Relaxed structures: Cu2GeTe3

The amount of Cd in Cu2GeTe3 was varied, by putting it in place of one Cu atom in cells of 30 and 12 atoms. In each cell the atoms and the lattice relaxed.

Cu2GeTe3 (Imm2), relaxed in HSE06:
{"group": "Imm2", "cell": {"a": 4.273, "b": 12.694, "c": 5.989}, "sites": [["Cu", "4d", 0, 0.3329, 0.0004], ["Ge", "2a", 0, 0, 0.0288], ["Te", "2b", 0, 0.5, 0.2515], ["Te", "4d", 0, 0.1708, 0.2628]]}

Cu2GeTe3 (Imm2), relaxed in HSE12s:
{"group": "Imm2", "cell": {"a": 4.272, "b": 12.718, "c": 6.016}, "sites": [["Cu", "4d", 0, 0.333, 0.9995], ["Ge", "2a", 0, 0, 0.9708], ["Te", "2b", 0, 0.5, 0.7454], ["Te", "4d", 0, 0.1698, 0.739]]}

Cd substituting for Cu in Cu2GeTe3 (Imm2), 10% Cd, relaxed in r2SCAN:
30
Lattice="6.5862 6.3509 2.9625 6.587 -6.3512 2.9619 8.7808 -0.0007 -5.9213" pbc="T T T"
Te 11.011 0.028 -4.432
Cu 11.018 -2.113 -3.013
Cu 10.996 2.136 -2.951
Cu 15.363 -2.097 -2.898
Te 8.778 -2.025 -1.735
Te 13.152 -2.181 -1.596
Te 17.574 -2.194 -1.599
Te 8.816 2.197 -1.593
Te 13.174 2.193 -1.602
Te 17.521 2.197 -1.614
Ge 13.118 0.005 -0.159
Ge 17.588 0.005 -0.176
Ge 4.423 -0.056 -0.084
Ge 8.78 0.044 -0.115
Cu 13.257 -4.231 -0.038
Cu 8.781 4.187 0.046
Cu 13.118 4.228 -0.031
Cd 8.784 -4.193 0.055
Te 15.361 -0.166 1.365
Te 10.975 4.149 1.366
Te 6.595 4.175 1.383
Te 6.387 -4.175 1.496
Te 11.185 -4.178 1.491
Te 6.599 -0.017 1.513
Te 10.969 -0.019 1.492
Te 19.731 -0.002 1.485
Cu 6.565 2.12 2.948
Cu 10.897 2.105 2.927
Cu 10.993 -2.095 3.014
Ge 13.17 -0.043 5.865

Cd substituting for Cu in Cu2GeTe3 (Imm2), 10% Cd, relaxed in PBEsol:
30
Lattice="6.5461 6.3016 2.9308 6.5473 -6.3018 2.929 8.7267 -0.0015 -5.8549" pbc="T T T"
Te 6.519 -0.001 -4.374
Te 10.945 0.03 -4.364
Cu 10.952 -2.097 -2.975
Cu 15.271 -2.082 -2.862
Cu 10.928 2.121 -2.911
Te 8.726 -2.024 -1.732
Te 13.074 -2.181 -1.591
Te 17.466 -2.196 -1.591
Te 8.762 2.196 -1.586
Te 13.094 2.196 -1.596
Te 17.411 2.2 -1.609
Ge 13.036 0.006 -0.152
Ge 17.482 0.007 -0.171
Ge 4.396 -0.056 -0.083
Ge 8.724 0.041 -0.108
Cu 13.178 -4.197 -0.036
Cu 13.04 4.195 -0.024
Cd 8.73 -4.167 0.053
Cu 8.727 4.151 0.051
Te 10.907 4.096 1.338
Te 15.267 -0.173 1.363
Te 6.553 4.124 1.353
Te 6.344 -4.125 1.471
Te 11.123 -4.127 1.462
Te 6.556 -0.016 1.515
Te 10.898 -0.02 1.496
Cu 6.523 2.106 2.918
Cu 10.831 2.089 2.902
Cu 10.923 -2.082 2.982
Ge 13.094 -0.043 5.805

Cd substituting for Cu in Cu2GeTe3 (Imm2), 10% Cd, relaxed in HSE06:
30
Lattice="6.5756 6.3672 2.9906 6.576 -6.3667 2.989 8.7661 -0.0009 -5.9758" pbc="T T T"
Te 10.982 0.024 -4.509
Cu 11 -2.121 -3.035
Cu 10.97 2.138 -2.968
Cu 15.323 2.117 -2.991
Cu 15.344 -2.094 -2.922
Te 8.764 -2.014 -1.719
Te 13.133 -2.168 -1.592
Te 17.546 -2.176 -1.587
Te 8.791 2.187 -1.581
Te 13.151 2.17 -1.592
Te 17.5 2.172 -1.604
Ge 13.102 0 -0.177
Ge 17.564 0.004 -0.187
Ge 4.408 -0.052 -0.097
Ge 8.767 0.049 -0.128
Cd 8.768 -4.204 0.045
Cu 13.224 -4.247 -0.035
Cu 13.095 4.238 -0.022
Cu 8.764 4.209 0.055
Te 15.338 -0.148 1.353
Te 6.581 4.205 1.419
Te 10.956 4.188 1.407
Te 6.398 -4.205 1.523
Te 11.144 -4.208 1.518
Te 6.59 -0.016 1.479
Te 10.956 -0.019 1.458
Te 19.704 -0.006 1.46
Cu 10.971 -2.093 3.045
Cu 10.892 2.105 2.957
Ge 13.15 -0.043 5.898

Cd substituting for Cu in Cu2GeTe3 (Imm2), 25% Cd, relaxed in r2SCAN:
12
Lattice="4.546 0.0005 -5.8983 2.273 6.3942 2.9488 2.2724 -6.394 2.9491" pbc="T T T"
Te 4.545 -2.011 -1.718
Te 4.72 2.2 -1.497
Ge 4.523 0.015 -0.047
Cd 4.538 -4.212 0.064
Cu 4.509 4.261 0.053
Te 6.818 -0.156 1.341
Te 2.273 4.186 1.326
Te 2.272 -0.013 1.429
Te 2.097 -4.218 1.468
Cu 2.279 2.116 2.873
Ge 2.297 6.326 2.87
Cu 2.312 -2.097 2.961

Cd substituting for Cu in Cu2GeTe3 (Imm2), 25% Cd, relaxed in PBEsol:
12
Lattice="4.5082 -0.0007 -5.8381 2.2544 6.3405 2.9202 2.254 -6.3392 2.9181" pbc="T T T"
Te 4.509 -2.008 -1.718
Te 4.686 2.202 -1.49
Ge 4.482 0.016 -0.046
Cd 4.501 -4.18 0.061
Cu 4.474 4.226 0.057
Te 6.763 -0.158 1.34
Te 2.254 4.13 1.3
Te 2.074 -4.16 1.444
Te 2.251 -0.013 1.439
Ge 2.282 6.272 2.839
Cu 2.293 -2.081 2.938
Cu 2.259 2.099 2.851

Cd substituting for Cu in Cu2GeTe3 (Imm2), 25% Cd, relaxed in HSE06:
12
Lattice="4.5456 -0.0011 -5.9477 2.2731 6.4037 2.9755 2.2728 -6.4021 2.9725" pbc="T T T"
Te 4.546 -2.009 -1.706
Te 4.702 2.182 -1.495
Ge 4.522 0.011 -0.053
Cd 4.542 -4.226 0.057
Cu 4.506 4.274 0.065
Te 6.825 -0.142 1.327
Te 2.266 -0.014 1.396
Te 2.27 4.22 1.364
Te 2.116 -4.245 1.485
Cu 2.277 2.114 2.903
Ge 2.298 6.342 2.887
Cu 2.314 -2.097 2.993

Cd substituting for Cu in Cu2GeTe3 (Imm2), 25% Cd, relaxed in HSE12s:
12
Lattice="4.5504 -0.0018 -5.9638 2.2742 6.4097 2.9832 2.2741 -6.4077 2.979" pbc="T T T"
Te 4.551 -2.008 -1.699
Te 4.697 2.173 -1.495
Ge 4.525 0.01 -0.056
Cd 4.545 -4.234 0.053
Cu 4.51 4.279 0.068
Te 6.831 -0.135 1.315
Te 2.265 -0.015 1.38
Te 2.273 4.24 1.379
Te 2.126 -4.262 1.491
Cu 2.277 2.116 2.912
Cu 2.317 -2.099 3.003
Ge 4.574 -0.058 5.871
